Computed properties of Cr4Sn (I4/m)

Cr4Sn was derived from Cr4Al (I4/m) by replacing Al by Sn.

Structure relaxed by r2SCAN in our DFT code. Relaxed separately: the hybrid HSE06 (our DFT code), PBEsol (our DFT code) and the hybrid HSEsol+SOC (our DFT code).

Computing times, on virtual CPUs of a shared AMD EPYC server
Method | k-points | One run
r2SCAN (our DFT code) | 13×13×13 | 72 s on 1 CPU
r2SCAN (VASP) | 13×13×13 | not given
PBEsol (our DFT code) | 13×13×13 | 46 s on 1 CPU
LAK (VASP) | 13×13×13 | not given
OFR2 (VASP) | 13×13×13 | not given
HSE06 (our DFT code) | 11×11×11 | 37 s on 8 CPUs
HSEsol+SOC (our DFT code) | 11×11×11 | 5.3 min on 16 CPUs
One run is the wall time to compute the 5-atom cell from scratch, at fixed geometry with those k-points, plus any analysis of its bands, orbitals and charges, which differs between methods.

The properties listed below are for a state with no moment on Cr. HSE06 tends to make a metal's bands too wide and its moments too large, so a GGA is often nearer to measurement. HSEsol+SOC tends to make a metal's bands too wide and its moments too large, so a GGA is often nearer to measurement. HSEsol is HSE06's screened hybrid on PBEsol in place of PBE. The density of states is a broadened average over interpolated bands, and can be 20% or more from the value at the Fermi level itself. A review of the runs doubts the formation energy from r2SCAN (our DFT code) and LAK (VASP), as the reference from which the result counts may be unsound.

Property | r2SCAN | HSE06 | PBEsol | HSEsol+SOC
Formation energy (eV/atom) | 0.419 | 1.020 | 0.179 | n/a
Volume per atom (Å³) | 12.99 | 12.78 | 12.78 | 12.46
Bulk modulus (GPa) | 222 | 230 | 226 | n/a
Density of states at E_F (states/eV per atom) | 0.48 | 0.35 | 0.54 | 0.33
Shear modulus (GPa) | 116 | 131 | 109 | n/a
Debye temperature from elasticity (K) | 525 | 557 | 509 | n/a
Highest phonon at Γ (cm⁻¹) | n/a | 362 | 334 | n/a

It has no band gap in r2SCAN, and the states at the Fermi level are mainly Cr d. It has none in HSE06 or HSEsol+SOC either. The machine-learned potential PET-OMat-S disagrees on the shear modulus, giving 74 GPa.

At 0 K, PBEsol finds no imaginary vibration at the zone centre. In r2SCAN it is unstable against its elements.

The crystal is tetragonal (I4/m). Its primitive cell in extended XYZ format, in Å:
5
Lattice="-3.2983 3.2983 1.4921 3.2983 -3.2983 1.4921 3.2983 3.2983 -1.4921" pbc="T T T"
Sn 0 0 0
Cr 2.588 1.193 0
Cr 0.71 2.105 1.492
Cr 1.193 4.008 0
Cr 2.105 -0.71 1.492